Relaxed structures: TaCuGe2

In TaCuGe2, every Cu atom was replaced by Zn, Pd or Ag. Each began in the structure of TaCuGe2, and the atoms and the lattice relaxed within its symmetry.

TaCuGe2 (P4/nmm), relaxed in WC (GPAW):
{"group": "P4/nmm", "origin": 2, "cell": {"a": 3.675, "c": 8.881}, "sites": [["Cu", "2a", 0.25, 0.75, 0], ["Ge", "2b", 0.25, 0.75, 0.5], ["Ge", "2c", 0.25, 0.25, 0.186], ["Ta", "2c", 0.25, 0.25, 0.7286]]}

TaCuGe2 (P4/nmm), relaxed in r2SCAN+SOC (our DFT code):
{"group": "P4/nmm", "origin": 2, "cell": {"a": 3.671, "c": 8.936}, "sites": [["Cu", "2a", 0.25, 0.75, 0], ["Ge", "2b", 0.25, 0.75, 0.5], ["Ge", "2c", 0.25, 0.25, 0.1841], ["Ta", "2c", 0.25, 0.25, 0.7275]]}

TaCuGe2 (P4/nmm), relaxed in HSE06 (our DFT code):
{"group": "P4/nmm", "origin": 2, "cell": {"a": 3.671, "c": 8.964}, "sites": [["Cu", "2a", 0.25, 0.75, 0], ["Ge", "2b", 0.25, 0.75, 0.5], ["Ge", "2c", 0.25, 0.25, 0.1868], ["Ta", "2c", 0.25, 0.25, 0.7263]]}

TaCuGe2 (P4/nmm), relaxed in optB88-vdW (SIESTA):
{"group": "P4/nmm", "origin": 2, "cell": {"a": 3.717, "c": 9.076}, "sites": [["Cu", "2a", 0.25, 0.75, 0], ["Ge", "2b", 0.25, 0.75, 0.5], ["Ge", "2c", 0.25, 0.25, 0.1866], ["Ta", "2c", 0.25, 0.25, 0.7272]]}

TaZnGe2 (P4/nmm), unstable to distortion according to a learned potential, relaxed in PBEsol (our DFT code):
{"group": "P4/nmm", "origin": 2, "cell": {"a": 3.684, "c": 9.275}, "sites": [["Ge", "2b", 0.25, 0.75, 0.5], ["Ge", "2c", 0.25, 0.25, 0.2057], ["Ta", "2c", 0.25, 0.25, 0.7175], ["Zn", "2a", 0.25, 0.75, 0]]}

TaZnGe2 (P4/nmm), unstable to distortion according to a learned potential, relaxed in r2SCAN+SOC (our DFT code):
{"group": "P4/nmm", "origin": 2, "cell": {"a": 3.672, "c": 9.526}, "sites": [["Ge", "2b", 0.25, 0.75, 0.5], ["Ge", "2c", 0.25, 0.25, 0.2014], ["Ta", "2c", 0.25, 0.25, 0.7122], ["Zn", "2a", 0.25, 0.75, 0]]}

TaZnGe2 (P4/nmm), unstable to distortion according to a learned potential, relaxed in HSE06 (our DFT code):
{"group": "P4/nmm", "origin": 2, "cell": {"a": 3.675, "c": 9.557}, "sites": [["Ge", "2b", 0.25, 0.75, 0.5], ["Ge", "2c", 0.25, 0.25, 0.2046], ["Ta", "2c", 0.25, 0.25, 0.7114], ["Zn", "2a", 0.25, 0.75, 0]]}

TaPdGe2 (P4/nmm), relaxed in PBEsol (our DFT code):
{"group": "P4/nmm", "origin": 2, "cell": {"a": 3.754, "c": 8.943}, "sites": [["Ge", "2b", 0.25, 0.75, 0.5], ["Ge", "2c", 0.25, 0.25, 0.1937], ["Pd", "2a", 0.25, 0.75, 0], ["Ta", "2c", 0.25, 0.25, 0.7239]]}

TaPdGe2 (P4/nmm), relaxed in r2SCAN+SOC (our DFT code):
{"group": "P4/nmm", "origin": 2, "cell": {"a": 3.761, "c": 9.065}, "sites": [["Ge", "2b", 0.25, 0.75, 0.5], ["Ge", "2c", 0.25, 0.25, 0.1918], ["Pd", "2a", 0.25, 0.75, 0], ["Ta", "2c", 0.25, 0.25, 0.7215]]}

TaPdGe2 (P4/nmm), relaxed in HSE06 (our DFT code):
{"group": "P4/nmm", "origin": 2, "cell": {"a": 3.759, "c": 9.03}, "sites": [["Ge", "2b", 0.25, 0.75, 0.5], ["Ge", "2c", 0.25, 0.25, 0.1912], ["Pd", "2a", 0.25, 0.75, 0], ["Ta", "2c", 0.25, 0.25, 0.7219]]}

TaAgGe2 (P4/nmm), relaxed in PBEsol (our DFT code):
{"group": "P4/nmm", "origin": 2, "cell": {"a": 3.738, "c": 9.373}, "sites": [["Ag", "2a", 0.25, 0.75, 0], ["Ge", "2b", 0.25, 0.75, 0.5], ["Ge", "2c", 0.25, 0.25, 0.2115], ["Ta", "2c", 0.25, 0.25, 0.7139]]}

TaAgGe2 (P4/nmm), relaxed in WC (GPAW):
{"group": "P4/nmm", "origin": 2, "cell": {"a": 3.747, "c": 9.405}, "sites": [["Ag", "2a", 0.25, 0.75, 0], ["Ge", "2b", 0.25, 0.75, 0.5], ["Ge", "2c", 0.25, 0.25, 0.2115], ["Ta", "2c", 0.25, 0.25, 0.7137]]}

TaAgGe2 (P4/nmm), relaxed in TM (VASP):
{"group": "P4/nmm", "origin": 2, "cell": {"a": 3.74, "c": 9.332}, "sites": [["Ag", "2a", 0.25, 0.75, 0], ["Ge", "2b", 0.25, 0.75, 0.5], ["Ge", "2c", 0.25, 0.25, 0.2139], ["Ta", "2c", 0.25, 0.25, 0.7144]]}

TaAgGe2 (P4/nmm), relaxed in r2SCAN+SOC (our DFT code):
{"group": "P4/nmm", "origin": 2, "cell": {"a": 3.744, "c": 9.551}, "sites": [["Ag", "2a", 0.25, 0.75, 0], ["Ge", "2b", 0.25, 0.75, 0.5], ["Ge", "2c", 0.25, 0.25, 0.2117], ["Ta", "2c", 0.25, 0.25, 0.7106]]}

TaAgGe2 (P4/nmm), relaxed in HSE06 (our DFT code):
{"group": "P4/nmm", "origin": 2, "cell": {"a": 3.747, "c": 9.511}, "sites": [["Ag", "2a", 0.25, 0.75, 0], ["Ge", "2b", 0.25, 0.75, 0.5], ["Ge", "2c", 0.25, 0.25, 0.213], ["Ta", "2c", 0.25, 0.25, 0.7114]]}

TaAgGe2 (P4/nmm), relaxed in optB88-vdW (SIESTA):
{"group": "P4/nmm", "origin": 2, "cell": {"a": 3.798, "c": 9.651}, "sites": [["Ag", "2a", 0.25, 0.75, 0], ["Ge", "2b", 0.25, 0.75, 0.5], ["Ge", "2c", 0.25, 0.25, 0.2137], ["Ta", "2c", 0.25, 0.25, 0.7115]]}

TaPdGe2 (P4/nmm), held on the lattice of TaCuGe2, relaxed in r2SCAN (our DFT code):
{"group": "P4/nmm", "origin": 2, "cell": {"a": 3.671, "c": 8.94}, "sites": [["Ge", "2b", 0.25, 0.75, 0.5], ["Ge", "2c", 0.25, 0.25, 0.1951], ["Pd", "2a", 0.25, 0.75, 0], ["Ta", "2c", 0.25, 0.25, 0.7218]]}

TaPdGe2 (P4/nmm), held on the lattice of TaCuGe2, relaxed in PBEsol (our DFT code):
{"group": "P4/nmm", "origin": 2, "cell": {"a": 3.663, "c": 8.845}, "sites": [["Ge", "2b", 0.25, 0.75, 0.5], ["Ge", "2c", 0.25, 0.25, 0.1966], ["Pd", "2a", 0.25, 0.75, 0], ["Ta", "2c", 0.25, 0.25, 0.7236]]}

TaPdGe2 (P4/nmm), held on the lattice of TaCuGe2, relaxed in r2SCAN+SOC (our DFT code):
{"group": "P4/nmm", "origin": 2, "cell": {"a": 3.671, "c": 8.936}, "sites": [["Ge", "2b", 0.25, 0.75, 0.5], ["Ge", "2c", 0.25, 0.25, 0.195], ["Pd", "2a", 0.25, 0.75, 0], ["Ta", "2c", 0.25, 0.25, 0.7218]]}

TaPdGe2 (P4/nmm), held on the lattice of TaCuGe2, relaxed in HSE06 (our DFT code):
{"group": "P4/nmm", "origin": 2, "cell": {"a": 3.672, "c": 8.964}, "sites": [["Ge", "2b", 0.25, 0.75, 0.5], ["Ge", "2c", 0.25, 0.25, 0.1936], ["Pd", "2a", 0.25, 0.75, 0], ["Ta", "2c", 0.25, 0.25, 0.7217]]}
